Relaxed structures: NbCr2

In NbCr2, one Cr atom in 16 was replaced by Na, Ta or Ir. All runs used one cell of 24 atoms, in which the atoms and the lattice relaxed.

NbCr2 (Fd-3m), relaxed in vdW-DF2 (VASP):
{"group": "Fd-3m", "origin": 2, "cell": {"a": 7.053}, "sites": [["Cr", "16c", 0, 0, 0], ["Nb", "8b", 0.125, 0.125, 0.625]]}

Na substituting for Cr in NbCr2 (Fd-3m), 1 in 16, relaxed in r2SCAN (our DFT code):
{"group": "R-3m", "cell": {"a": 9.754, "c": 12.256}, "sites": [["Cr", "9e", 0, 0.5, 0], ["Cr", "18g", 0, 0.25, 0.5], ["Cr", "18h", 0.0854, 0.1708, 0.1749], ["Na", "3a", 0, 0, 0], ["Nb", "6c", 0, 0, 0.3786], ["Nb", "18h", 0.0054, 0.5027, 0.3753]]}

Na substituting for Cr in NbCr2 (Fd-3m), 1 in 16, relaxed in PBEsol (our DFT code):
{"group": "R-3m", "cell": {"a": 9.692, "c": 12.176}, "sites": [["Cr", "9e", 0, 0.5, 0], ["Cr", "18g", 0, 0.2503, 0.5], ["Cr", "18h", 0.0852, 0.1705, 0.1747], ["Na", "3a", 0, 0, 0], ["Nb", "6c", 0, 0, 0.3787], ["Nb", "18h", 0.0054, 0.5027, 0.3753]]}

Na substituting for Cr in NbCr2 (Fd-3m), 1 in 16, relaxed in vdW-DF2 (VASP):
{"group": "R-3m", "cell": {"a": 9.948, "c": 12.511}, "sites": [["Cr", "9e", 0, 0.5, 0], ["Cr", "18g", 0, 0.2501, 0.5], ["Cr", "18h", 0.0853, 0.1706, 0.1745], ["Na", "3a", 0, 0, 0], ["Nb", "6c", 0, 0, 0.3787], ["Nb", "18h", 0.0052, 0.5026, 0.3753]]}

Ta substituting for Cr in NbCr2 (Fd-3m), 1 in 16, relaxed in r2SCAN (our DFT code):
{"group": "R-3m", "cell": {"a": 9.819, "c": 12.146}, "sites": [["Cr", "9e", 0, 0.5, 0], ["Cr", "18g", 0, 0.2488, 0.5], ["Cr", "18h", 0.086, 0.1721, 0.173], ["Nb", "6c", 0, 0, 0.3774], ["Nb", "18h", 0.0033, 0.5017, 0.3752], ["Ta", "3a", 0, 0, 0]]}

Ta substituting for Cr in NbCr2 (Fd-3m), 1 in 16, relaxed in PBEsol (our DFT code):
{"group": "R-3m", "cell": {"a": 9.761, "c": 12.059}, "sites": [["Cr", "9e", 0, 0.5, 0], ["Cr", "18g", 0, 0.2489, 0.5], ["Cr", "18h", 0.0858, 0.1717, 0.1731], ["Nb", "6c", 0, 0, 0.3774], ["Nb", "18h", 0.0034, 0.5017, 0.3753], ["Ta", "3a", 0, 0, 0]]}

Ta substituting for Cr in NbCr2 (Fd-3m), 1 in 16, relaxed in vdW-DF2 (VASP):
{"group": "R-3m", "cell": {"a": 10.019, "c": 12.4}, "sites": [["Cr", "9e", 0, 0.5, 0], ["Cr", "18g", 0, 0.2489, 0.5], ["Cr", "18h", 0.0861, 0.1722, 0.1735], ["Nb", "6c", 0, 0, 0.3777], ["Nb", "18h", 0.0034, 0.5017, 0.3752], ["Ta", "3a", 0, 0, 0]]}

Ir substituting for Cr in NbCr2 (Fd-3m), 1 in 16, relaxed in r2SCAN (our DFT code):
{"group": "R-3m", "cell": {"a": 9.751, "c": 12.142}, "sites": [["Cr", "9e", 0, 0.5, 0], ["Cr", "18g", 0, 0.2504, 0.5], ["Cr", "18h", 0.0846, 0.1692, 0.172], ["Ir", "3a", 0, 0, 0], ["Nb", "6c", 0, 0, 0.3773], ["Nb", "18h", 0.0017, 0.5009, 0.3741]]}

Ir substituting for Cr in NbCr2 (Fd-3m), 1 in 16, relaxed in PBEsol (our DFT code):
{"group": "R-3m", "cell": {"a": 9.693, "c": 12.066}, "sites": [["Cr", "9e", 0, 0.5, 0], ["Cr", "18g", 0, 0.2506, 0.5], ["Cr", "18h", 0.0846, 0.1692, 0.1721], ["Ir", "3a", 0, 0, 0], ["Nb", "6c", 0, 0, 0.3774], ["Nb", "18h", 0.0015, 0.5007, 0.374]]}

Ir substituting for Cr in NbCr2 (Fd-3m), 1 in 16, relaxed in vdW-DF2 (VASP):
{"group": "R-3m", "cell": {"a": 9.952, "c": 12.409}, "sites": [["Cr", "9e", 0, 0.5, 0], ["Cr", "18g", 0, 0.2505, 0.5], ["Cr", "18h", 0.0848, 0.1697, 0.1726], ["Ir", "3a", 0, 0, 0], ["Nb", "6c", 0, 0, 0.3777], ["Nb", "18h", 0.0023, 0.5011, 0.3741]]}
